Computed properties of NaLiCoAlO4 (Cm)

NaLiCoAlO4 was built from Na2CoAlO4 (C2/m; itself made from LiCoO2 by substitution) by replacing 50% of the Na by Li in an ordered pattern.

How was it computed?
We optimised the atoms and lattice with plane-wave PBEsol in VASP, keeping the symmetry. We then ran the hybrid PBEsol0 (VASP) and PBE+U (GPAW; U = 3.3 eV on Co 3d) on the result.

Computing times, on virtual CPUs of a shared server
Method | k-points | One run
PBEsol (VASP) | 9×5×9 | not given
PBE+U (GPAW) | 9×5×9 | 4.4 min on 2 CPUs
r2SCAN (GPAW) | 9×5×9 | 6.4 min on 6 CPUs
PBEsol0 (VASP) | 5×3×5 | not given
One run is the wall time to compute the 8-atom cell from scratch, at fixed geometry with those k-points, plus any analysis of its bands, orbitals and charges, which differs between methods.

The PBEsol0 k-mesh misses a band edge, which was reached by a step of 0.20 eV along the PBEsol bands. The properties listed below are for a state with no moment on Co.

Where are the atoms?
data_NaLiCoAlO4
_symmetry_space_group_name_H-M 'Cm'
_symmetry_Int_Tables_number 8
_cell_length_a 10.141
_cell_length_b 2.845
_cell_length_c 4.918
_cell_angle_alpha 90
_cell_angle_beta 98.98
_cell_angle_gamma 90
loop_
_atom_site_label
_atom_site_fract_x
_atom_site_fract_y
_atom_site_fract_z
O1 0.8939 0 0.1368
O2 0.0975 0 0.8763
O3 0.4018 0 0.6299
O4 0.6004 0 0.3573
Li1 0.2608 0 0.2546
Na1 0.7458 0 0.7429
Al1 0.4991 0 0.0027
Co1 0.0007 0 0.4996

What does the calculation predict?
Band gap (eV): PBEsol gives 1.12, PBEsol0 gives 5.13, PBE+U gives 2.93
Formation energy (eV/atom): PBEsol gives −2.085
Volume per atom (Å³): PBEsol gives 8.76
Harmonic-mean electron mass (m_e): PBE+U gives 1.596

In PBEsol the gap is nearly direct; the valence edge is mainly Co d; the conduction edge is mainly Co d. In Quantum ESPRESSO, PBEsol gives a band gap of 1.23 eV.

What is known of its stability?
At 0 K, PBEsol finds no imaginary vibration at the zone centre. Its PBEsol energy of mixing from Na2CoAlO4 and Li2CoAlO4 in the C2/m structure is +23 meV/atom.